Relaxed structures: IrNiCu

In IrNiCu, a fraction x of the Ni atoms was replaced by Pt. Every composition used one cell of 9 atoms with 3 of these sites, and the atoms and the lattice relaxed.

IrNiCu (P3m1), spin-polarized, relaxed in SCAN (VASP):
{"group": "P3m1", "cell": {"a": 2.596, "c": 6.197}, "sites": [["Cu", "1b", "1/3", "2/3", 0.6769], ["Ir", "1c", "2/3", "1/3", 0.326], ["Ni", "1a", 0, 0, 0.997]]}

Ir3Ni2PtCu3 (P31m), spin-polarized, relaxed in SCAN (VASP):
{"group": "P31m", "cell": {"a": 4.54, "c": 6.317}, "sites": [["Cu", "3c", 0, 0.3393, 0.3289], ["Ir", "3c", 0, 0.664, 0.6681], ["Ni", "2b", "1/3", "2/3", 0.9979], ["Pt", "1a", 0, 0, 0.0131]]}

IrPtCu (P3m1), relaxed in PBE (VASP):
{"group": "P3m1", "cell": {"a": 2.73, "c": 6.591}, "sites": [["Cu", "1b", "1/3", "2/3", 0.3353], ["Ir", "1c", "2/3", "1/3", 0.6569], ["Pt", "1a", 0, 0, 0.0078]]}

IrPtCu (P3m1), relaxed in SCAN (VASP):
{"group": "P3m1", "cell": {"a": 2.671, "c": 6.472}, "sites": [["Cu", "1b", "1/3", "2/3", 0.6644], ["Ir", "1c", "2/3", "1/3", 0.3445], ["Pt", "1a", 0, 0, 0.9911]]}
